Relaxed structures: Zn4SSeTe2

In Zn4SSeTe2, every Zn atom was replaced by Cd or Hg. Each began in the structure of Zn4SSeTe2, and the atoms and the lattice relaxed within its symmetry.

Zn4SSeTe2 (P3m1), relaxed in r2SCAN:
{"group": "P3m1", "cell": {"a": 4.124, "c": 13.468}, "sites": [["S", "1a", 0, 0, 0.9309], ["Se", "1b", "1/3", "2/3", 0.6995], ["Te", "1b", "1/3", "2/3", 0.1742], ["Te", "1c", "2/3", "1/3", 0.4437], ["Zn", "1a", 0, 0, 0.757], ["Zn", "1b", "1/3", "2/3", 0.5181], ["Zn", "1b", "1/3", "2/3", 0.978], ["Zn", "1c", "2/3", "1/3", 0.2485]]}

Zn4SSeTe2 (P3m1), relaxed in PBEsol:
{"group": "P3m1", "cell": {"a": 4.093, "c": 13.379}, "sites": [["S", "1a", 0, 0, 0.9313], ["Se", "1b", "1/3", "2/3", 0.6997], ["Te", "1b", "1/3", "2/3", 0.174], ["Te", "1c", "2/3", "1/3", 0.4434], ["Zn", "1a", 0, 0, 0.7572], ["Zn", "1b", "1/3", "2/3", 0.5182], ["Zn", "1b", "1/3", "2/3", 0.9777], ["Zn", "1c", "2/3", "1/3", 0.2486]]}

Zn4SSeTe2 (P3m1), relaxed in r2SCAN+D3(BJ):
{"group": "P3m1", "cell": {"a": 4.099, "c": 13.396}, "sites": [["S", "1a", 0, 0, 0.9311], ["Se", "1b", "1/3", "2/3", 0.6997], ["Te", "1b", "1/3", "2/3", 0.174], ["Te", "1c", "2/3", "1/3", 0.4436], ["Zn", "1a", 0, 0, 0.757], ["Zn", "1b", "1/3", "2/3", 0.5183], ["Zn", "1b", "1/3", "2/3", 0.9778], ["Zn", "1c", "2/3", "1/3", 0.2486]]}

Cd4SSeTe2 (P3m1), relaxed in r2SCAN:
{"group": "P3m1", "cell": {"a": 4.446, "c": 14.494}, "sites": [["Cd", "1a", 0, 0, 0.7567], ["Cd", "1b", "1/3", "2/3", 0.5181], ["Cd", "1b", "1/3", "2/3", 0.9771], ["Cd", "1c", "2/3", "1/3", 0.2482], ["S", "1a", 0, 0, 0.9325], ["Se", "1b", "1/3", "2/3", 0.7011], ["Te", "1b", "1/3", "2/3", 0.1731], ["Te", "1c", "2/3", "1/3", 0.4432]]}

Cd4SSeTe2 (P3m1), relaxed in PBEsol:
{"group": "P3m1", "cell": {"a": 4.402, "c": 14.363}, "sites": [["Cd", "1a", 0, 0, 0.7568], ["Cd", "1b", "1/3", "2/3", 0.5179], ["Cd", "1b", "1/3", "2/3", 0.9772], ["Cd", "1c", "2/3", "1/3", 0.2484], ["S", "1a", 0, 0, 0.9329], ["Se", "1b", "1/3", "2/3", 0.7009], ["Te", "1b", "1/3", "2/3", 0.1731], ["Te", "1c", "2/3", "1/3", 0.4429]]}

Cd4SSeTe2 (P3m1), relaxed in r2SCAN+D3(BJ):
{"group": "P3m1", "cell": {"a": 4.42, "c": 14.415}, "sites": [["Cd", "1a", 0, 0, 0.7567], ["Cd", "1b", "1/3", "2/3", 0.5183], ["Cd", "1b", "1/3", "2/3", 0.9768], ["Cd", "1c", "2/3", "1/3", 0.2483], ["S", "1a", 0, 0, 0.9328], ["Se", "1b", "1/3", "2/3", 0.7013], ["Te", "1b", "1/3", "2/3", 0.1728], ["Te", "1c", "2/3", "1/3", 0.4431]]}

Hg4SSeTe2 (P3m1), relaxed in r2SCAN:
{"group": "P3m1", "cell": {"a": 4.469, "c": 14.601}, "sites": [["Hg", "1a", 0, 0, 0.7559], ["Hg", "1b", "1/3", "2/3", 0.5169], ["Hg", "1b", "1/3", "2/3", 0.9796], ["Hg", "1c", "2/3", "1/3", 0.2494], ["S", "1a", 0, 0, 0.9324], ["Se", "1b", "1/3", "2/3", 0.699], ["Te", "1b", "1/3", "2/3", 0.1744], ["Te", "1c", "2/3", "1/3", 0.4425]]}

Hg4SSeTe2 (P3m1), relaxed in PBEsol:
{"group": "P3m1", "cell": {"a": 4.427, "c": 14.472}, "sites": [["Hg", "1a", 0, 0, 0.7562], ["Hg", "1b", "1/3", "2/3", 0.517], ["Hg", "1b", "1/3", "2/3", 0.9787], ["Hg", "1c", "2/3", "1/3", 0.2492], ["S", "1a", 0, 0, 0.9333], ["Se", "1b", "1/3", "2/3", 0.6991], ["Te", "1b", "1/3", "2/3", 0.1742], ["Te", "1c", "2/3", "1/3", 0.4423]]}
